Relaxed structures: PdNi3

In PdNi3, every Ni atom was replaced by Fe, Co or Pt. Each began in the structure of PdNi3, and the atoms and the lattice relaxed within its symmetry.

PdFe3 (R-3m), spin-polarized, unstable to distortion according to a learned potential, relaxed in PBEsol (VASP):
{"group": "R-3m", "cell": {"a": 2.667, "c": 24.245}, "sites": [["Fe", "3b", 0, 0, 0.5], ["Fe", "6c", 0, 0, 0.2453], ["Pd", "3a", 0, 0, 0]]}

PdPt3 (R-3m), held on the lattice of PdNi3, relaxed in PBEsol (VASP):
{"group": "R-3m", "cell": {"a": 2.566, "c": 24.452}, "sites": [["Pd", "3a", 0, 0, 0], ["Pt", "3b", 0, 0, 0.5], ["Pt", "6c", 0, 0, 0.2512]]}
